Crystal record: HgMg5S4Te2 (R3)

HgMg5S4Te2 was built from HgZn5S4Te2 (R3; itself made from ZnS by substitution) by replacing Zn by Mg.

Method
We optimised the atoms and lattice with plane-wave HSE06 in our DFT code, keeping the symmetry. For comparison we relaxed it with r2SCAN (our DFT code) and the machine-learned potential PET-MAD-S 1.6+D3(BJ).

Computing times, on virtual CPUs of a shared AMD EPYC server
Method | k-points | One run
HSE06 (our DFT code) | 3×3×3 | 58 s on 2 CPUs
r2SCAN (our DFT code) | 5×5×5 | 1.8 min on 1 CPU
TASK (GPAW) | 5×5×5 | not given
v2-sregTM (VASP) | 5×5×5 | not given
HISS (our DFT code) | 3×3×3 | 62 s on 2 CPUs
PET-MAD-S 1.6+D3(BJ) | n/a | under 1 s on 1 CPU
One run is the wall time to compute the 12-atom cell from scratch, at fixed geometry with those k-points, plus any analysis of its bands, orbitals and charges, which differs between methods. Semilocal runs correct the energies, forces and stresses of HSE06 (our DFT code) and HISS (our DFT code) for a coarse k-mesh, and a single run's time leaves them out.

Spin-orbit coupling is left out of the properties listed below, though the crystal holds Hg and Te. The formation energy's elemental references include the S8 molecule.

Structure
The crystal is trigonal (R3). Its primitive cell in POSCAR format:
HgMg5S4Te2
1.0
3.6624 -6.8385 -2.1145
0 -6.8385 4.229
-3.6624 -6.8385 -2.1145
S Mg Te Hg
4 5 2 1
Direct
0.8002 0.4496 0.1266
0.4496 0.1266 0.8002
0.9615 0.9615 0.9615
0.1266 0.8002 0.4496
0.7039 0.3181 0.9962
0.1617 0.1617 0.1617
0.3181 0.9962 0.7039
0.9962 0.7039 0.3181
0.483 0.483 0.483
0.2966 0.2966 0.2966
0.6191 0.6191 0.6191
0.8336 0.8336 0.8336

Hg has 4 S at 2.62 Å.

Stability
At 0 K, HSE06 finds no imaginary vibration at the zone centre.

Properties
Property | HSE06 | r2SCAN | PET-MAD-S 1.6+D3(BJ)
Band gap (eV) | 2.21 | 1.72 | n/a
Formation energy (eV/atom) | −1.141 | −1.188 | −1.227
Volume per atom (Å³) | 26.48 | 26.53 | 26.06
Bulk modulus (GPa) | n/a | n/a | 49
Harmonic-mean electron mass (m_e) | n/a | 0.293 | n/a
Harmonic-mean hole mass (m_e) | n/a | 0.87 | n/a

In HSE06 the gap is nearly direct.